Crystal record: CF2O3S2 (P3121)

The starting structure is a calculated one from the Materials Cloud three-dimensional crystals database, as copied in the data set Massive Atomic Diversity.

Method
r2SCAN+D3(BJ): meta-GGA DFT (VASP), gave the structure
HSE06+D3(BJ): hybrid DFT (VASP), at the r2SCAN+D3(BJ) geometry
rev-vdW-DF2: plane-wave DFT (VASP), relaxed for itself

Computing times, on virtual CPUs of a shared Intel Xeon server
Method | k-points | One run
r2SCAN+D3(BJ) (VASP) | 5×5×2 | not given
r2SCAN+D3(BJ) (GPAW) | 5×5×2 | 30 min on 8 CPUs
rev-vdW-DF2 (VASP) | 5×5×2 | not given
r2SCAN (VASP) | 5×5×2 | not given
MVS (VASP) | 5×5×2 | not given
HSE06+D3(BJ) (VASP) | 4×4×2 | not given
One run is the wall time to compute the 24-atom cell from scratch, at fixed geometry with those k-points, plus any analysis of its bands, orbitals and charges, which differs between methods. Semilocal runs correct the energies, forces and stresses of HSE06+D3(BJ) (VASP) for a coarse k-mesh, and a single run's time leaves them out.

The formation energy's elemental references include diamond-cubic C and the S8 molecule. The HSE06+D3(BJ) k-mesh is coarse, which can put its gap about 0.05 eV off.

Structure
The crystal is trigonal, P3121 (No. 152), with a = 5.643 Å, c = 11.636 Å. Its sites are C 3a (0.3622, 0, 1/3); O 3a (0.2263, 0.2263, 0), 6c (0.6414, 0.0877, 0.1359); F 6c (0.3026, 0.1463, 0.4051); S 6c (0.3015, 0.5029, 0.0811). C has 2 F at 1.33 and 2 S at 1.90 Å.

Properties
Property | Method and value
Band gap (eV) | r2SCAN+D3(BJ) gives 2.99, HSE06+D3(BJ) gives 4.12, rev-vdW-DF2 gives 2.61
Formation energy (eV/atom) | r2SCAN+D3(BJ) gives −0.992, rev-vdW-DF2 gives −0.993
Volume per atom (Å³) | r2SCAN+D3(BJ) gives 13.37, rev-vdW-DF2 gives 13.69
Harmonic-mean hole mass (m_e) | r2SCAN+D3(BJ) gives 3.71, rev-vdW-DF2 gives 3.73

In r2SCAN+D3(BJ) the gap is indirect; the valence edge is mainly O p and S p; the conduction edge is mainly S p and O p.